Relaxed structures: In2SeS

Hydrostatic pressure was applied to In2SeS. The atoms and the lattice relaxed at each pressure.

In2SeS (Pmn21), at 2 GPa, relaxed in PBE (Quantum ESPRESSO):
{"group": "Pmn2_1", "cell": {"a": 4.061, "b": 4.458, "c": 10.933}, "sites": [["In", "2a", 0, 0.6528, 0.8786], ["In", "2a", 0, 0.8815, 0.1177], ["S", "2a", 0, 0.7599, 0.6505], ["Se", "2a", 0, 0.7444, 0.3533]]}

In2SeS (Pmn21), at 4 GPa, relaxed in PBE (Quantum ESPRESSO):
{"group": "Pmn2_1", "cell": {"a": 4.032, "b": 4.241, "c": 10.952}, "sites": [["In", "2a", 0, 0.667, 0.8776], ["In", "2a", 0, 0.8702, 0.1187], ["S", "2a", 0, 0.7421, 0.6482], ["Se", "2a", 0, 0.7598, 0.3555]]}

In2SeS (Pmn21), at 6 GPa, relaxed in PBE (Quantum ESPRESSO):
{"group": "Pmn2_1", "cell": {"a": 4.001, "b": 4.116, "c": 10.946}, "sites": [["In", "2a", 0, 0.6807, 0.8767], ["In", "2a", 0, 0.856, 0.1195], ["S", "2a", 0, 0.7338, 0.6469], ["Se", "2a", 0, 0.7662, 0.3569]]}
